Relaxed structures: Ge2Si3

Films of Ge2Si3 with (001) faces were cut to different thicknesses. Hydrogen caps every broken bond. Indices refer to the conventional cell of the ordered crystal (C2/m). On the cubic axes of the simpler crystal in which Si and Ge aren't told apart, (001) is of the type {511}. The in-plane lattice was held at the bulk's, and all atoms relaxed.

Ge2Si3 (C2/m), relaxed in PBE (GPAW):
{"group": "C2/m", "cell": {"a": 20.491, "b": 3.955, "c": 5.576, "beta": 105.75}, "sites": [["Ge", "4i", 0.0509, 0, 0.1812], ["Ge", "4i", 0.1532, 0, 0.0228], ["Si", "4i", 0.05, 0.5, 0.4317], ["Si", "4i", 0.15, 0.5, 0.7674], ["Si", "4i", 0.2479, 0.5, 0.618]]}

Ge2Si3 (C2/m), relaxed in LDA (our DFT code):
{"group": "C2/m", "cell": {"a": 20.121, "b": 3.883, "c": 5.471, "beta": 105.76}, "sites": [["Ge", "4i", 0.0508, 0, 0.1804], ["Ge", "4i", 0.1527, 0, 0.0231], ["Si", "4i", 0.05, 0.5, 0.4303], ["Si", "4i", 0.1499, 0.5, 0.7692], ["Si", "4i", 0.2483, 0.5, 0.6193]]}

The (001) surface of Ge2Si3 (C2/m), 5.4 Å film, hydrogen-capped, relaxed in r2SCAN (our DFT code):
20
Lattice="10.334 0.0008 0 -0.7414 3.8429 0 0 0 19.8735" pbc="T T F"
H 3.019 1.785 6.529
H 2.725 3.309 6.529
H 9.39 3.805 7.013
Ge 2.991 0.577 7.438
H 7.09 0.202 7.677
H 6.657 2.45 7.677
Ge 0.732 0.141 8.219
Si 6.64 1.281 8.567
Si 4.449 0.858 9.302
Si -0.026 1.988 9.53
Si 8.146 1.572 10.344
Si 3.672 2.701 10.571
Si 1.48 2.278 11.307
Ge 7.388 3.418 11.655
H 1.463 1.11 12.196
H 1.03 3.357 12.196
Ge 5.129 2.983 12.435
H 8.323 3.599 12.861
H 5.395 0.251 13.344
H 5.101 1.774 13.344

The (001) surface of Ge2Si3 (C2/m), 5.4 Å film, hydrogen-capped, relaxed in PBE (GPAW):
20
Lattice="10.4348 -0.0007 0 -0.7493 3.8834 0 0 0 19.8735" pbc="T T F"
H 3.058 1.824 6.487
H 2.768 3.328 6.487
H 9.477 3.842 6.972
Ge 3.031 0.585 7.411
H 7.151 0.196 7.672
H 6.711 2.478 7.672
Ge 0.742 0.143 8.203
Si 6.702 1.293 8.568
Si 4.497 0.868 9.304
Si -0.029 2.008 9.528
Si 8.228 1.587 10.346
Si 3.702 2.728 10.569
Si 1.496 2.303 11.306
Ge 7.456 3.453 11.671
H 1.488 1.118 12.202
H 1.048 3.399 12.202
Ge 5.168 3.011 12.463
H 8.408 3.636 12.901
H 5.431 0.268 13.387
H 5.141 1.772 13.387

The (001) surface of Ge2Si3 (C2/m), 5.4 Å film, hydrogen-capped, relaxed in LDA (our DFT code):
20
Lattice="10.2465 -0.0004 0 -0.7356 3.8127 0 0 0 19.8735" pbc="T T F"
H 2.98 1.8 6.558
H 2.7 3.25 6.558
H 9.275 3.767 7.039
Ge 2.957 0.57 7.461
H 7.042 0.172 7.683
H 6.601 2.46 7.683
Ge 0.719 0.139 8.238
Si 6.584 1.27 8.572
Si 4.408 0.85 9.306
Si -0.025 1.973 9.536
Si 8.076 1.558 10.337
Si 3.643 2.68 10.567
Si 1.467 2.26 11.301
Ge 7.332 3.392 11.635
H 1.45 1.07 12.19
H 1.009 3.359 12.19
Ge 5.094 2.96 12.413
H 8.287 3.576 12.834
H 5.351 0.28 13.315
H 5.071 1.73 13.315

The (001) surface of Ge2Si3 (C2/m), 10.7 Å film, hydrogen-capped, relaxed in r2SCAN (our DFT code):
30
Lattice="10.334 0.0008 0 -0.7414 3.8429 0 0 0 25.2311" pbc="T T F"
H 3.022 1.787 6.569
H 2.728 3.309 6.569
H 9.387 3.804 7.067
Ge 2.993 0.577 7.478
H 7.062 0.195 7.667
H 6.628 2.446 7.667
Ge 0.739 0.143 8.266
Si 6.631 1.279 8.561
Si 4.453 0.859 9.342
Si -0.015 1.99 9.58
Si 8.134 1.569 10.339
Si 3.67 2.701 10.611
Si 1.482 2.279 11.376
Ge 7.375 3.416 11.662
Ge 5.117 2.98 12.508
Ge 1.531 0.295 12.723
Ge 8.866 3.703 13.569
Si 5.165 0.997 13.855
Si 2.978 0.575 14.62
Si 8.847 1.707 14.892
Si 6.663 1.285 15.651
Si 2.195 2.416 15.889
Si 0.017 1.996 16.67
Ge 5.909 3.133 16.965
H 0.019 0.83 17.564
H -0.415 3.08 17.564
Ge 3.655 2.698 17.753
H 6.854 3.315 18.164
H 3.626 1.489 18.662
H 3.178 3.81 18.662

The (001) surface of Ge2Si3 (C2/m), 10.7 Å film, hydrogen-capped, relaxed in PBE (GPAW):
30
Lattice="10.4348 -0.0007 0 -0.7493 3.8834 0 0 0 25.2311" pbc="T T F"
H 3.06 1.826 6.5
H 2.77 3.327 6.5
H 9.471 3.841 7.003
Ge 3.033 0.585 7.424
H 7.119 0.189 7.632
H 6.678 2.473 7.632
Ge 0.749 0.145 8.226
Si 6.69 1.291 8.532
Si 4.499 0.868 9.319
Si -0.019 2.01 9.553
Si 8.214 1.585 10.311
Si 3.698 2.727 10.585
Si 1.497 2.303 11.354
Ge 7.444 3.45 11.649
Ge 5.157 3.009 12.509
Ge 1.555 0.3 12.722
Ge 8.953 3.741 13.582
Si 5.215 1.006 13.877
Si 3.014 0.582 14.646
Si 8.932 1.723 14.92
Si 6.73 1.299 15.678
Si 2.213 2.441 15.912
Si 0.022 2.018 16.699
Ge 5.962 3.164 17.005
H 0.034 0.836 17.599
H -0.407 3.12 17.599
Ge 3.679 2.724 17.807
H 6.926 3.35 18.228
H 3.652 1.483 18.731
H 3.192 3.865 18.731

The (001) surface of Ge2Si3 (C2/m), 10.7 Å film, hydrogen-capped, relaxed in LDA (our DFT code):
30
Lattice="10.2465 -0.0004 0 -0.7356 3.8127 0 0 0 25.2311" pbc="T T F"
H 2.975 1.801 6.62
H 2.696 3.248 6.62
H 9.267 3.765 7.121
Ge 2.955 0.57 7.523
H 7.02 0.166 7.698
H 6.578 2.458 7.698
Ge 0.722 0.139 8.313
Si 6.578 1.269 8.59
Si 4.414 0.852 9.364
Si -0.018 1.974 9.614
Si 8.06 1.555 10.364
Si 3.64 2.68 10.624
Si 1.472 2.261 11.389
Ge 7.308 3.387 11.673
Ge 5.07 2.955 12.508
Ge 1.521 0.293 12.723
Ge 8.794 3.674 13.558
Si 5.119 0.988 13.842
Si 2.951 0.569 14.607
Si 8.777 1.693 14.867
Si 6.609 1.275 15.617
Si 2.177 2.397 15.867
Si 0.013 1.98 16.641
Ge 5.869 3.11 16.918
H 0.013 0.791 17.533
H -0.429 3.083 17.533
Ge 3.636 2.679 17.708
H 6.835 3.296 18.11
H 3.895 0.001 18.611
H 3.616 1.448 18.611

The (001) surface of Ge2Si3 (C2/m), 16.1 Å film, hydrogen-capped, relaxed in r2SCAN (our DFT code):
40
Lattice="10.334 0.0008 0 -0.7414 3.8429 0 0 0 30.5887" pbc="T T F"
H 3.015 1.785 6.586
H 2.722 3.307 6.586
H 9.383 3.803 7.099
Ge 2.99 0.577 7.496
H 7.066 0.196 7.692
H 6.632 2.447 7.692
Ge 0.739 0.143 8.295
Si 6.632 1.28 8.585
Si 4.451 0.859 9.359
Si -0.014 1.99 9.61
Si 8.135 1.569 10.365
Si 3.666 2.7 10.627
Si 1.484 2.279 11.407
Ge 7.375 3.416 11.688
Ge 5.113 2.979 12.523
Ge 1.533 0.296 12.758
Ge 8.866 3.703 13.6
Si 5.161 0.996 13.869
Si 2.982 0.575 14.659
Si 8.853 1.708 14.925
Si 6.656 1.284 15.663
Si 2.193 2.416 15.93
Si 0.014 1.996 16.72
Ge 5.902 3.132 16.989
Ge 3.642 2.696 17.831
Ge 0.062 0.012 18.066
Ge 7.393 3.419 18.901
Si 3.691 0.712 19.182
Si 1.509 0.291 19.962
Si 7.375 1.423 20.224
Si 5.189 1.001 20.979
Si 0.724 2.133 21.23
Si 8.877 1.713 22.004
Ge 4.436 2.849 22.294
H 8.877 0.546 22.897
H 8.443 2.796 22.897
Ge 2.185 2.415 23.092
H 5.385 3.032 23.49
H 2.16 1.206 24.002
H 1.712 3.527 24.002

The (001) surface of Ge2Si3 (C2/m), 16.1 Å film, hydrogen-capped, relaxed in PBE (GPAW):
40
Lattice="10.4348 -0.0007 0 -0.7493 3.8834 0 0 0 30.5887" pbc="T T F"
H 3.051 1.824 6.49
H 2.762 3.325 6.49
H 9.465 3.84 7.01
Ge 3.028 0.584 7.415
H 7.121 0.189 7.631
H 6.681 2.474 7.631
Ge 0.748 0.144 8.229
Si 6.69 1.291 8.531
Si 4.496 0.867 9.309
Si -0.018 2.01 9.557
Si 8.213 1.585 10.311
Si 3.693 2.726 10.574
Si 1.497 2.303 11.359
Ge 7.443 3.45 11.65
Ge 5.15 3.008 12.496
Ge 1.558 0.301 12.731
Ge 8.954 3.741 13.587
Si 5.209 1.005 13.863
Si 3.016 0.582 14.66
Si 8.937 1.724 14.928
Si 6.723 1.297 15.66
Si 2.209 2.44 15.929
Si 0.016 2.017 16.726
Ge 5.957 3.163 17.001
Ge 3.667 2.722 17.858
Ge 0.075 0.014 18.092
Ge 7.468 3.455 18.938
Si 3.728 0.719 19.23
Si 1.532 0.296 20.015
Si 7.446 1.437 20.277
Si 5.243 1.012 21.031
Si 0.729 2.155 21.28
Si 8.97 1.731 22.058
Ge 4.477 2.878 22.36
H 8.979 0.548 22.957
H 8.538 2.832 22.957
Ge 2.197 2.438 23.173
H 5.446 3.065 23.579
H 2.174 1.198 24.098
H 1.714 3.58 24.098

The (001) surface of Ge2Si3 (C2/m), 16.1 Å film, hydrogen-capped, relaxed in LDA (our DFT code):
40
Lattice="10.2465 -0.0004 0 -0.7356 3.8127 0 0 0 30.5887" pbc="T T F"
H 2.975 1.801 6.662
H 2.696 3.248 6.662
H 9.268 3.765 7.175
Ge 2.957 0.57 7.565
H 7.027 0.167 7.748
H 6.585 2.459 7.748
Ge 0.727 0.14 8.364
Si 6.582 1.27 8.64
Si 4.415 0.852 9.407
Si -0.013 1.975 9.666
Si 8.065 1.556 10.414
Si 3.639 2.679 10.666
Si 1.474 2.262 11.444
Ge 7.311 3.388 11.724
Ge 5.069 2.955 12.547
Ge 1.523 0.294 12.781
Ge 8.793 3.674 13.615
Si 5.118 0.987 13.88
Si 2.957 0.57 14.666
Si 8.778 1.694 14.928
Si 6.599 1.273 15.661
Si 2.174 2.397 15.923
Si 0.013 1.98 16.709
Ge 5.849 3.106 16.973
Ge 3.608 2.674 17.808
Ge 0.061 0.012 18.042
Ge 7.331 3.392 18.865
Si 3.657 0.706 19.145
Si 1.492 0.288 19.923
Si 7.313 1.411 20.175
Si 5.144 0.993 20.923
Si 0.716 2.115 21.182
Si 8.795 1.697 21.949
Ge 4.404 2.827 22.224
H 8.793 0.508 22.841
H 8.351 2.8 22.841
Ge 2.174 2.397 23.023
H 5.374 3.014 23.414
H 2.156 1.166 23.927
H 1.699 3.532 23.927
